Computed properties of Y6AsPS4 (C2/m)

This crystal was modelled from Y3AsS2 (P-3m1) by replacing 50% of the As by P in an ordered pattern.

The DFT code relaxed the cell in r2SCAN, with the DFT code's soft PAW datasets, plane waves to 500 eV, Gaussian smearing of 0.1 eV. A copy was also relaxed with PBEsol and the machine-learned potential PET-OMat-S.

Computing times, on virtual CPUs of a shared AMD EPYC server
Method | k-points | One run
r2SCAN | 8×8×8 | 1.8 min on 2 CPUs
PBEsol | 8×8×8 | 2.7 min on 1 CPU
r2SCAN+D3(BJ) | 8×8×8 | 1.9 min on 2 CPUs
HSE06 | 8×8×8 | 99 s on 16 CPUs
PET-OMat-S | n/a | under 1 s on 1 CPU
One run is the wall time to compute the 12-atom cell from scratch, at fixed geometry with those k-points, plus any analysis of its bands, orbitals and charges, which differs between methods.

The formation energy's elemental references include orthorhombic P and the S8 molecule. The density of states is a broadened average over interpolated bands, and can be 20% or more from the value at the Fermi level itself.

Monoclinic, C2/m (No. 12), with a = 20.519 Å, b = 3.970 Å, c = 6.885 Å, β = 109.6°
S 4i (0.1684, 0, 0.501), 4i (0.6689, 0, 0.003)
P 2a (0, 0, 0)
As 2d (0, 1/2, 1/2)
Y 4i (1/4, 0, 0.248), 4i (0.0841, 0, 0.757), 4i (0.5825, 0, 0.243)

At 0 K, r2SCAN finds no imaginary vibration at the zone centre.

Formation energy (eV/atom): r2SCAN gives −2.186, PBEsol gives −2.009, PET-OMat-S gives −1.915
Volume per atom (Å³): r2SCAN gives 22.02, PBEsol gives 21.21, PET-OMat-S gives 22.01
Bulk modulus (GPa): PBEsol gives 96, PET-OMat-S gives 86
Density of states within 0.4 eV of E_F (states/eV per atom): r2SCAN gives 0.36, PBEsol gives 0.36
Shear modulus (GPa): PBEsol gives 57, PET-OMat-S gives 46
Debye temperature from elasticity (K): PBEsol gives 404, PET-OMat-S gives 366

It has no band gap in r2SCAN, and the states at the Fermi level are mainly Y d. It has none in HSE06 either.